Relaxed structures: BaTiO3

Shear strain was applied to BaTiO3 between [110] and [001]. The strain is the decrease of the right angle between them, in hundredths of a radian. Only the atoms relaxed in the strained cells.

BaTiO3 (Pm-3m), relaxed in PBE (VASP):
{"group": "Pm-3m", "cell": {"a": 4.023}, "sites": [["Ba", "1a", 0, 0, 0], ["O", "3c", 0, 0.5, 0.5], ["Ti", "1b", 0.5, 0.5, 0.5]]}

BaTiO3 (Pm-3m), +1.8% shear strain between [110] and [001], relaxed in LDA (GPAW):
{"group": "C2/m", "cell": {"a": 5.581, "b": 5.581, "c": 3.946, "beta": 91.03}, "sites": [["Ba", "2a", 0, 0, 0], ["O", "2b", 0, 0.5, 0], ["O", "4f", 0.25, 0.25, 0.5], ["Ti", "2d", 0, 0.5, 0.5]]}

BaTiO3 (Pm-3m), +3.6% shear strain between [110] and [001], relaxed in LDA (GPAW):
{"group": "C2/m", "cell": {"a": 5.582, "b": 5.581, "c": 3.947, "beta": 92.06}, "sites": [["Ba", "2a", 0, 0, 0], ["O", "2b", 0, 0.5, 0], ["O", "4f", 0.25, 0.25, 0.5], ["Ti", "2d", 0, 0.5, 0.5]]}

BaTiO3 (Pm-3m), +3.6% shear strain between [110] and [001], relaxed in PBE (VASP):
{"group": "C2/m", "cell": {"a": 5.691, "b": 5.69, "c": 4.024, "beta": 92.06}, "sites": [["Ba", "2a", 0, 0, 0], ["O", "2b", 0, 0.5, 0], ["O", "4f", 0.25, 0.25, 0.5], ["Ti", "2d", 0, 0.5, 0.5]]}

BaTiO3 (Pm-3m), +3.6% shear strain between [110] and [001], relaxed in PW91 (SIESTA):
{"group": "C2/m", "cell": {"a": 5.691, "b": 5.69, "c": 4.024, "beta": 92.06}, "sites": [["Ba", "2a", 0, 0, 0], ["O", "2b", 0, 0.5, 0], ["O", "4f", 0.25, 0.25, 0.5], ["Ti", "2d", 0, 0.5, 0.5]]}

BaTiO3 (Pm-3m), +5.4% shear strain between [110] and [001], relaxed in LDA (GPAW):
{"group": "C2/m", "cell": {"a": 5.583, "b": 5.581, "c": 3.948, "beta": 93.09}, "sites": [["Ba", "2a", 0, 0, 0], ["O", "2b", 0, 0.5, 0], ["O", "4f", 0.25, 0.25, 0.5], ["Ti", "2d", 0, 0.5, 0.5]]}

BaTiO3 (Pm-3m), +5.4% shear strain between [110] and [001], relaxed in PBE (VASP):
{"group": "C2/m", "cell": {"a": 5.692, "b": 5.69, "c": 4.025, "beta": 93.09}, "sites": [["Ba", "2a", 0, 0, 0], ["O", "2b", 0, 0.5, 0], ["O", "4f", 0.25, 0.25, 0.5], ["Ti", "2d", 0, 0.5, 0.5]]}

BaTiO3 (Pm-3m), +5.4% shear strain between [110] and [001], relaxed in PW91 (SIESTA):
{"group": "C2/m", "cell": {"a": 5.692, "b": 5.69, "c": 4.025, "beta": 93.09}, "sites": [["Ba", "2a", 0, 0, 0], ["O", "2b", 0, 0.5, 0], ["O", "4f", 0.25, 0.25, 0.5], ["Ti", "2d", 0, 0.5, 0.5]]}
